Relaxed structures: Pb7S6Se

Films of Pb7S6Se were cut with (100) or (110) faces. Each has the bulk's composition, and bare surfaces. Indices refer to the conventional cell of the ordered crystal (C2/m). On the cubic axes of the simpler crystal in which S and Se aren't told apart, (100) is of the type {211} and (110) is of the type {431}. The in-plane lattice was held at the bulk's, and all atoms relaxed.

Pb7S6Se (C2/m), relaxed in r2SCAN+rVV10:
{"group": "C2/m", "cell": {"a": 18.402, "b": 4.222, "c": 10.338, "beta": 112.0}, "sites": [["Pb", "2c", 0, 0, 0.5], ["Pb", "4i", 0.0739, 0.5, 0.2224], ["Pb", "4i", 0.1447, 0, 0.9263], ["Pb", "4i", 0.2148, 0.5, 0.6449], ["S", "4i", 0.0719, 0.5, 0.7133], ["S", "4i", 0.1443, 0, 0.4338], ["S", "4i", 0.2124, 0.5, 0.142], ["Se", "2a", 0, 0, 0]]}

The (100) surface of Pb7S6Se (C2/m), 8.6 Å film, relaxed in r2SCAN:
14
Lattice="4.2453 0 0 0 10.3969 0 0 0 20.4076" pbc="T T F"
Pb 0 1.732 6.795
S 0 6.838 6.759
S 2.123 3.282 7.644
Pb 2.123 8.378 7.586
Pb 0 5.169 8.817
S 0 0.117 8.888
Pb 2.123 1.732 10.204
Se 2.123 6.931 10.204
S 0 3.347 11.519
Pb 0 8.692 11.591
S 2.123 0.183 12.764
Pb 2.123 5.483 12.822
Pb 0 1.732 13.612
S 0 7.023 13.648

The (100) surface of Pb7S6Se (C2/m), 8.6 Å film, relaxed in PBE:
14
Lattice="4.2697 0 0 0 10.4589 0 0 0 20.4076" pbc="T T F"
S 0 6.897 6.721
Pb 0 1.748 6.79
S 2.135 3.31 7.632
Pb 2.135 8.437 7.577
Pb 0 5.212 8.796
S 0 0.105 8.891
Pb 2.135 1.742 10.204
Se 2.135 6.972 10.204
S 0 3.38 11.517
Pb 0 8.731 11.612
S 2.135 0.175 12.775
Pb 2.135 5.507 12.831
Pb 0 1.737 13.617
S 0 7.046 13.687

The (100) surface of Pb7S6Se (C2/m), 8.6 Å film, relaxed in r2SCAN+rVV10:
14
Lattice="4.2225 0 0 0 10.3272 0 0 0 20.4076" pbc="T T F"
Pb 0 1.679 6.81
S 0 6.788 6.766
S 2.111 3.241 7.641
Pb 2.111 8.334 7.587
Pb 0 5.124 8.828
S 0 0.086 8.925
Pb 2.111 1.72 10.204
Se 2.111 6.884 10.204
S 0 3.355 11.482
Pb 0 8.645 11.579
S 2.111 0.2 12.766
Pb 2.111 5.434 12.82
Pb 0 1.762 13.598
S 0 6.981 13.642

The (110) surface of Pb7S6Se (C2/m), 8.3 Å film, relaxed in r2SCAN:
28
Lattice="10.3969 -0.0001 0 -3.4665 8.8378 0 0 0 20.694" pbc="T T F"
Pb 1.592 0.914 6.688
S 6.944 0.765 6.763
Pb 5.302 2.889 7.085
S 0.126 3.027 7.228
Pb -1.626 5.505 7.843
S 3.403 5.448 7.933
Se 6.967 7.816 8.079
Pb 2.079 7.839 8.275
Pb 8.673 1.434 8.73
S 3.44 1.481 8.655
S 6.978 3.894 9.043
Pb 1.789 3.816 9.357
Pb 5.171 6.118 9.943
S -0.105 6.145 10.064
S 3.569 8.472 10.63
Pb -1.707 8.499 10.751
Pb 5.142 1.964 11.337
S -0.047 1.886 11.651
S 3.49 4.299 12.039
Pb 8.654 4.346 11.964
Pb 1.385 6.778 12.419
Se 6.894 6.801 12.615
S 3.527 0.332 12.761
Pb 8.556 0.274 12.851
S 6.805 2.753 13.466
Pb 1.629 2.89 13.609
S -0.014 5.014 13.931
Pb 5.338 4.865 14.006

The (110) surface of Pb7S6Se (C2/m), 8.3 Å film, relaxed in PBE:
28
Lattice="10.4589 0.0001 0 -3.4869 8.8895 0 0 0 20.694" pbc="T T F"
S 6.952 0.773 6.702
Pb 1.59 0.929 6.669
Pb 5.317 2.915 7.11
S 0.108 3.068 7.199
Pb -1.652 5.484 7.858
S 3.447 5.487 7.899
Se 7.014 7.853 8.048
Pb 2.1 7.887 8.258
Pb 8.711 1.42 8.688
S 3.45 1.463 8.66
S 7.003 3.884 9.109
Pb 1.806 3.852 9.333
Pb 5.2 6.158 9.956
S -0.099 6.169 10.057
S 3.584 8.533 10.637
Pb -1.715 8.544 10.739
Pb 5.166 1.962 11.361
S -0.032 1.929 11.585
S 3.522 4.35 12.034
Pb 8.72 4.394 12.006
Pb 1.385 6.816 12.436
Se 6.93 6.85 12.646
S 3.525 0.326 12.795
Pb 8.624 0.33 12.836
S 6.864 2.746 13.495
Pb 1.655 2.898 13.584
Pb 5.382 4.884 14.025
S 0.02 5.04 13.992

The (110) surface of Pb7S6Se (C2/m), 8.3 Å film, relaxed in r2SCAN+rVV10:
28
Lattice="10.3272 0.0012 0 -3.4421 8.7958 0 0 0 20.694" pbc="T T F"
Pb 1.59 0.894 6.707
S 6.909 0.761 6.777
Pb 5.263 2.881 7.109
S 0.124 3.007 7.241
S 3.385 5.397 7.946
Pb -1.593 5.474 7.855
Se 6.913 7.766 8.086
Pb 2.047 7.788 8.257
S 3.423 1.451 8.687
Pb 8.621 1.418 8.754
S 6.941 3.875 9.066
Pb 1.768 3.788 9.386
Pb 5.13 6.08 9.962
S -0.074 6.123 10.077
S 3.517 8.426 10.617
Pb -1.688 8.469 10.732
Pb 5.116 1.965 11.308
S -0.056 1.878 11.628
Pb 8.591 4.336 11.94
S 3.462 4.302 12.007
Pb 1.395 6.761 12.437
Se 6.857 6.784 12.608
S 3.5 0.356 12.748
Pb 8.477 0.278 12.839
S 6.761 2.746 13.453
Pb 1.622 2.872 13.585
S -0.024 4.992 13.918
Pb 5.294 4.859 13.987
